Relaxed structures: YCoSn

Films of YCoSn with (100) faces were cut to different thicknesses. Each has the bulk's composition, and bare surfaces. The in-plane lattice was held at the bulk's, and all atoms relaxed.

YCoSn (Pnma), relaxed in r2SCAN:
{"group": "Pnma", "cell": {"a": 7.311, "b": 4.533, "c": 7.274}, "sites": [["Co", "4c", 0.1459, 0.75, 0.5569], ["Sn", "4c", 0.2041, 0.25, 0.3894], ["Y", "4c", 0.0238, 0.25, 0.7982]]}

YCoSn (Pnma), relaxed in PBEsol:
{"group": "Pnma", "cell": {"a": 7.213, "b": 4.515, "c": 7.183}, "sites": [["Co", "4c", 0.1527, 0.75, 0.5592], ["Sn", "4c", 0.2012, 0.25, 0.3906], ["Y", "4c", 0.0238, 0.25, 0.802]]}

YCoSn (Pnma), relaxed in r2SCAN+rVV10:
{"group": "Pnma", "cell": {"a": 7.28, "b": 4.52, "c": 7.237}, "sites": [["Co", "4c", 0.1468, 0.75, 0.5571], ["Sn", "4c", 0.2037, 0.25, 0.3893], ["Y", "4c", 0.0234, 0.25, 0.7996]]}

The (100) surface of YCoSn (Pnma), 3.6 Å film, relaxed in r2SCAN:
6
Lattice="4.5324 0 0 0 7.274 0 0 0 15.9075" pbc="T T F"
Sn 1.133 2.207 6.74
Y 1.133 5.778 7.138
Co 3.399 3.298 7.341
Co 1.133 3.976 8.567
Y 3.399 1.496 8.77
Sn 3.399 5.067 9.167

The (100) surface of YCoSn (Pnma), 3.6 Å film, relaxed in PBEsol:
6
Lattice="4.5151 0 0 0 7.1834 0 0 0 15.9075" pbc="T T F"
Sn 1.129 2.16 6.743
Y 1.129 5.71 7.135
Co 3.386 3.275 7.331
Co 1.129 3.908 8.577
Y 3.386 1.474 8.773
Sn 3.386 5.023 9.164

The (100) surface of YCoSn (Pnma), 3.6 Å film, relaxed in r2SCAN+rVV10:
6
Lattice="4.5198 0 0 0 7.2366 0 0 0 15.9075" pbc="T T F"
Sn 1.13 2.177 6.748
Y 1.13 5.755 7.123
Co 3.39 3.287 7.346
Co 1.13 3.95 8.562
Y 3.39 1.482 8.785
Sn 3.39 5.06 9.159

The (100) surface of YCoSn (Pnma), 7.2 Å film, relaxed in r2SCAN:
12
Lattice="4.5324 0 0 0 7.274 0 0 0 19.5165" pbc="T T F"
Sn 1.133 2.98 6.296
Co 3.399 3.864 7.159
Y 1.133 5.67 7.727
Y 3.399 1.543 8.001
Co 1.133 3.307 9.047
Sn 3.399 4.458 9.57
Sn 1.133 0.821 9.947
Co 3.399 6.944 10.47
Y 1.133 5.18 11.516
Y 3.399 2.033 11.789
Co 1.133 0.227 12.358
Sn 3.399 6.617 13.221

The (100) surface of YCoSn (Pnma), 7.2 Å film, relaxed in PBEsol:
12
Lattice="4.5151 0 0 0 7.1834 0 0 0 19.5165" pbc="T T F"
Sn 1.129 2.928 6.324
Co 3.386 3.825 7.168
Y 1.129 5.619 7.735
Y 3.386 1.507 8.018
Co 1.129 3.265 9.037
Sn 3.386 4.406 9.568
Sn 1.129 0.814 9.949
Co 3.386 6.857 10.479
Y 1.129 5.099 11.498
Y 3.386 2.028 11.781
Co 1.129 0.233 12.348
Sn 3.386 6.52 13.193

The (100) surface of YCoSn (Pnma), 7.2 Å film, relaxed in r2SCAN+rVV10:
12
Lattice="4.5198 0 0 0 7.2366 0 0 0 19.5165" pbc="T T F"
Sn 1.13 2.957 6.304
Co 3.39 3.846 7.161
Y 1.13 5.655 7.72
Y 3.39 1.524 8.007
Co 1.13 3.289 9.043
Sn 3.39 4.439 9.564
Sn 1.13 0.821 9.953
Co 3.39 6.907 10.474
Y 1.13 5.143 11.509
Y 3.39 2.036 11.797
Co 1.13 0.228 12.356
Sn 3.39 6.575 13.213

The (100) surface of YCoSn (Pnma), 10.8 Å film, relaxed in r2SCAN:
18
Lattice="4.5324 0 0 0 7.274 0 0 0 23.1256" pbc="T T F"
Sn 1.133 2.881 6.276
Co 3.399 3.802 7.085
Y 1.133 5.623 7.623
Y 3.399 1.487 8.038
Co 1.133 3.258 9.014
Sn 3.399 4.47 9.465
Sn 1.133 0.758 10.012
Co 3.399 6.871 10.53
Y 1.133 5.118 11.43
Y 3.399 2.156 11.695
Co 1.133 0.403 12.595
Sn 3.399 6.516 13.114
Sn 1.133 2.805 13.66
Co 3.399 4.016 14.111
Y 1.133 5.787 15.088
Y 3.399 1.651 15.502
Co 1.133 3.472 16.041
Sn 3.399 4.393 16.849

The (100) surface of YCoSn (Pnma), 10.8 Å film, relaxed in PBEsol:
18
Lattice="4.5151 0 0 0 7.1834 0 0 0 23.1256" pbc="T T F"
Sn 1.129 2.823 6.334
Co 3.386 3.755 7.121
Y 1.129 5.57 7.661
Y 3.386 1.444 8.073
Co 1.129 3.206 9.043
Sn 3.386 4.414 9.485
Sn 1.129 0.747 10.03
Co 3.386 6.782 10.528
Y 1.129 5.038 11.431
Y 3.386 2.145 11.695
Co 1.129 0.402 12.597
Sn 3.386 6.436 13.095
Sn 1.129 2.769 13.641
Co 3.386 3.977 14.083
Y 1.129 5.74 15.053
Y 3.386 1.613 15.464
Co 1.129 3.429 16.005
Sn 3.386 4.361 16.792

The (100) surface of YCoSn (Pnma), 10.8 Å film, relaxed in r2SCAN+rVV10:
18
Lattice="4.5198 0 0 0 7.2366 0 0 0 23.1256" pbc="T T F"
Sn 1.13 2.852 6.295
Co 3.39 3.78 7.097
Y 1.13 5.605 7.622
Y 3.39 1.464 8.05
Co 1.13 3.237 9.025
Sn 3.39 4.452 9.467
Sn 1.13 0.755 10.02
Co 3.39 6.838 10.534
Y 1.13 5.081 11.431
Y 3.39 2.155 11.694
Co 1.13 0.399 12.592
Sn 3.39 6.481 13.106
Sn 1.13 2.785 13.658
Co 3.39 3.999 14.101
Y 1.13 5.773 15.076
Y 3.39 1.632 15.503
Co 1.13 3.456 16.029
Sn 3.39 4.384 16.83

The (100) surface of YCoSn (Pnma), 14.4 Å film, relaxed in r2SCAN:
24
Lattice="4.5324 0 0 0 7.274 0 0 0 26.7346" pbc="T T F"
Sn 1.133 2.918 6.252
Co 3.399 3.836 7.052
Y 1.133 5.66 7.599
Y 3.399 1.521 8.028
Co 1.133 3.291 8.995
Sn 3.399 4.494 9.436
Sn 1.133 0.795 9.996
Co 3.399 6.897 10.495
Y 1.133 5.131 11.385
Y 3.399 2.173 11.693
Co 1.133 0.433 12.592
Sn 3.399 6.496 13.045
Sn 1.133 2.859 13.69
Co 3.399 4.07 14.143
Y 1.133 5.81 15.042
Y 3.399 1.494 15.349
Co 1.133 3.26 16.24
Sn 3.399 4.432 16.739
Sn 1.133 0.857 17.299
Co 3.399 6.928 17.739
Y 1.133 5.158 18.706
Y 3.399 2.023 19.136
Co 1.133 0.199 19.683
Sn 3.399 6.555 20.483

The (100) surface of YCoSn (Pnma), 14.4 Å film, relaxed in PBEsol:
24
Lattice="4.5151 0 0 0 7.1834 0 0 0 26.7346" pbc="T T F"
Sn 1.129 2.861 6.334
Co 3.386 3.79 7.109
Y 1.129 5.61 7.662
Y 3.386 1.48 8.084
Co 1.129 3.242 9.049
Sn 3.386 4.44 9.476
Sn 1.129 0.786 10.039
Co 3.386 6.811 10.507
Y 1.129 5.047 11.408
Y 3.386 2.172 11.715
Co 1.129 0.444 12.625
Sn 3.386 6.419 13.036
Sn 1.129 2.827 13.698
Co 3.386 4.036 14.109
Y 1.129 5.764 15.02
Y 3.386 1.455 15.327
Co 1.129 3.22 16.228
Sn 3.386 4.377 16.695
Sn 1.129 0.848 17.258
Co 3.386 6.833 17.685
Y 1.129 5.072 18.65
Y 3.386 2.018 19.073
Co 1.129 0.198 19.625
Sn 3.386 6.452 20.401

The (100) surface of YCoSn (Pnma), 14.4 Å film, relaxed in r2SCAN+rVV10:
24
Lattice="4.5198 0 0 0 7.2366 0 0 0 26.7346" pbc="T T F"
Sn 1.13 2.89 6.279
Co 3.39 3.815 7.071
Y 1.13 5.642 7.606
Y 3.39 1.499 8.047
Co 1.13 3.271 9.014
Sn 3.39 4.477 9.445
Sn 1.13 0.793 10.012
Co 3.39 6.864 10.507
Y 1.13 5.097 11.393
Y 3.39 2.175 11.697
Co 1.13 0.434 12.6
Sn 3.39 6.462 13.044
Sn 1.13 2.843 13.69
Co 3.39 4.052 14.135
Y 1.13 5.794 15.038
Y 3.39 1.479 15.342
Co 1.13 3.246 16.228
Sn 3.39 4.411 16.722
Sn 1.13 0.859 17.289
Co 3.39 6.89 17.721
Y 1.13 5.117 18.688
Y 3.39 2.024 19.129
Co 1.13 0.197 19.663
Sn 3.39 6.508 20.456
